Relaxed structures: HgTe

Biaxial strain was applied to HgTe in the (001) plane. Positive strain is tensile. The atoms and the rest of the lattice relaxed, so that the only stress is the imposed one.

HgTe (F-43m), relaxed in BEEF-vdW (VASP):
{"group": "F-43m", "cell": {"a": 6.743}, "sites": [["Hg", "4a", 0, 0, 0], ["Te", "4d", 0.25, 0.25, 0.75]]}

HgTe (F-43m), -1.5% biaxial strain in the (001) plane, relaxed in r2SCAN (our DFT code):
{"group": "I-4m2", "cell": {"a": 4.578, "c": 6.71}, "sites": [["Hg", "2a", 0, 0, 0], ["Te", "2c", 0, 0.5, 0.25]]}

HgTe (F-43m), -1.5% biaxial strain in the (001) plane, relaxed in PBEsol (GPAW):
{"group": "I-4m2", "cell": {"a": 4.534, "c": 6.645}, "sites": [["Hg", "2a", 0, 0, 0], ["Te", "2c", 0, 0.5, 0.25]]}

HgTe (F-43m), -1.5% biaxial strain in the (001) plane, relaxed in LDA (VASP):
{"group": "I-4m2", "cell": {"a": 4.495, "c": 6.591}, "sites": [["Hg", "2a", 0, 0, 0], ["Te", "2c", 0, 0.5, 0.25]]}

HgTe (F-43m), -1.5% biaxial strain in the (001) plane, relaxed in BEEF-vdW (VASP):
{"group": "I-4m2", "cell": {"a": 4.696, "c": 6.878}, "sites": [["Hg", "2a", 0, 0, 0], ["Te", "2c", 0, 0.5, 0.25]]}

HgTe (F-43m), -1.5% biaxial strain in the (001) plane, relaxed in r2SCAN+SOC (VASP):
{"group": "I-4m2", "cell": {"a": 4.573, "c": 6.701}, "sites": [["Hg", "2a", 0, 0, 0], ["Te", "2c", 0, 0.5, 0.25]]}

HgTe (F-43m), -1.5% biaxial strain in the (001) plane, relaxed in HSE06 (VASP):
{"group": "I-4m2", "cell": {"a": 4.575, "c": 6.698}, "sites": [["Hg", "2a", 0, 0, 0], ["Te", "2c", 0, 0.5, 0.25]]}

HgTe (F-43m), -3% biaxial strain in the (001) plane, relaxed in r2SCAN (our DFT code):
{"group": "I-4m2", "cell": {"a": 4.509, "c": 6.843}, "sites": [["Hg", "2a", 0, 0, 0], ["Te", "2c", 0, 0.5, 0.25]]}

HgTe (F-43m), -3% biaxial strain in the (001) plane, relaxed in PBEsol (GPAW):
{"group": "I-4m2", "cell": {"a": 4.465, "c": 6.778}, "sites": [["Hg", "2a", 0, 0, 0], ["Te", "2c", 0, 0.5, 0.25]]}

HgTe (F-43m), -3% biaxial strain in the (001) plane, relaxed in LDA (VASP):
{"group": "I-4m2", "cell": {"a": 4.426, "c": 6.725}, "sites": [["Hg", "2a", 0, 0, 0], ["Te", "2c", 0, 0.5, 0.25]]}

HgTe (F-43m), -3% biaxial strain in the (001) plane, relaxed in BEEF-vdW (VASP):
{"group": "I-4m2", "cell": {"a": 4.625, "c": 7.011}, "sites": [["Hg", "2a", 0, 0, 0], ["Te", "2c", 0, 0.5, 0.25]]}

HgTe (F-43m), -3% biaxial strain in the (001) plane, relaxed in r2SCAN+SOC (VASP):
{"group": "I-4m2", "cell": {"a": 4.504, "c": 6.834}, "sites": [["Hg", "2a", 0, 0, 0], ["Te", "2c", 0, 0.5, 0.25]]}

HgTe (F-43m), -3% biaxial strain in the (001) plane, relaxed in HSE06 (VASP):
{"group": "I-4m2", "cell": {"a": 4.505, "c": 6.824}, "sites": [["Hg", "2a", 0, 0, 0], ["Te", "2c", 0, 0.5, 0.25]]}

HgTe (F-43m), -4.5% biaxial strain in the (001) plane, relaxed in r2SCAN (our DFT code):
{"group": "I-4m2", "cell": {"a": 4.439, "c": 6.974}, "sites": [["Hg", "2a", 0, 0, 0], ["Te", "2c", 0, 0.5, 0.25]]}

HgTe (F-43m), -4.5% biaxial strain in the (001) plane, relaxed in PBEsol (GPAW):
{"group": "I-4m2", "cell": {"a": 4.396, "c": 6.909}, "sites": [["Hg", "2a", 0, 0, 0], ["Te", "2c", 0, 0.5, 0.25]]}

HgTe (F-43m), -4.5% biaxial strain in the (001) plane, relaxed in LDA (VASP):
{"group": "I-4m2", "cell": {"a": 4.358, "c": 6.857}, "sites": [["Hg", "2a", 0, 0, 0], ["Te", "2c", 0, 0.5, 0.25]]}

HgTe (F-43m), -4.5% biaxial strain in the (001) plane, relaxed in BEEF-vdW (VASP):
{"group": "I-4m2", "cell": {"a": 4.553, "c": 7.142}, "sites": [["Hg", "2a", 0, 0, 0], ["Te", "2c", 0, 0.5, 0.25]]}

HgTe (F-43m), -4.5% biaxial strain in the (001) plane, relaxed in r2SCAN+SOC (VASP):
{"group": "I-4m2", "cell": {"a": 4.434, "c": 6.965}, "sites": [["Hg", "2a", 0, 0, 0], ["Te", "2c", 0, 0.5, 0.25]]}

HgTe (F-43m), -4.5% biaxial strain in the (001) plane, relaxed in HSE06 (VASP):
{"group": "I-4m2", "cell": {"a": 4.436, "c": 6.95}, "sites": [["Hg", "2a", 0, 0, 0], ["Te", "2c", 0, 0.5, 0.25]]}

HgTe (F-43m), -4.5% biaxial strain in the (001) plane, other dimensions held, relaxed in r2SCAN (our DFT code):
{"group": "I-4m2", "cell": {"a": 4.439, "c": 6.573}, "sites": [["Hg", "2a", 0, 0, 0], ["Te", "2c", 0, 0.5, 0.25]]}

HgTe (F-43m), -4.5% biaxial strain in the (001) plane, other dimensions held, relaxed in PBEsol (GPAW):
{"group": "I-4m2", "cell": {"a": 4.396, "c": 6.51}, "sites": [["Hg", "2a", 0, 0, 0], ["Te", "2c", 0, 0.5, 0.25]]}

HgTe (F-43m), -4.5% biaxial strain in the (001) plane, other dimensions held, relaxed in LDA (VASP):
{"group": "I-4m2", "cell": {"a": 4.358, "c": 6.453}, "sites": [["Hg", "2a", 0, 0, 0], ["Te", "2c", 0, 0.5, 0.25]]}

HgTe (F-43m), -4.5% biaxial strain in the (001) plane, other dimensions held, relaxed in BEEF-vdW (VASP):
{"group": "I-4m2", "cell": {"a": 4.553, "c": 6.743}, "sites": [["Hg", "2a", 0, 0, 0], ["Te", "2c", 0, 0.5, 0.25]]}

HgTe (F-43m), -4.5% biaxial strain in the (001) plane, other dimensions held, relaxed in r2SCAN+SOC (VASP):
{"group": "I-4m2", "cell": {"a": 4.434, "c": 6.566}, "sites": [["Hg", "2a", 0, 0, 0], ["Te", "2c", 0, 0.5, 0.25]]}

HgTe (F-43m), -4.5% biaxial strain in the (001) plane, other dimensions held, relaxed in HSE06 (VASP):
{"group": "I-4m2", "cell": {"a": 4.436, "c": 6.569}, "sites": [["Hg", "2a", 0, 0, 0], ["Te", "2c", 0, 0.5, 0.25]]}
